Relaxed structures: ZnSiCl6

Films of ZnSiCl6 with (10-10) faces were cut to different thicknesses. Each has the bulk's composition, and bare surfaces. Indices refer to the conventional cell of the ordered crystal (R-3). The in-plane lattice was held at the bulk's, and all atoms relaxed.

The (10-10) surface of ZnSiCl6 (R-3), 5.3 Å film, relaxed in PBE (VASP) (doubtful: the cells may differ in a second way, such as a distortion that only some of them made, so their differences needn't come from the stated change):
24
Lattice="6.071 0 0 0 16.1693 0 0 0 16.8738" pbc="T T F"
Cl 4.08 11.342 3.583
Cl 1.587 9.678 5.015
Si 2.887 11.234 5.225
Cl 1.85 12.974 5.417
Cl 2.286 1.629 6.133
Cl 1.313 5.443 6.617
Cl 4.027 10.909 6.883
Zn 2.444 3.42 7.258
Cl 5.111 15.028 7.441
Cl 4.848 3.768 7.463
Cl 4.754 6.974 7.539
Si 0 5.39 8.437
Zn 0 13.474 8.437
Cl 1.317 3.806 9.335
Cl 1.223 7.012 9.411
Cl 0.96 11.92 9.433
Zn 3.627 7.359 9.616
Cl 2.044 16.039 9.991
Cl 4.758 5.337 10.257
Cl 3.785 9.15 10.741
Cl 4.221 13.975 11.457
Si 3.184 15.715 11.649
Cl 4.484 1.101 11.859
Cl 1.991 15.607 13.29
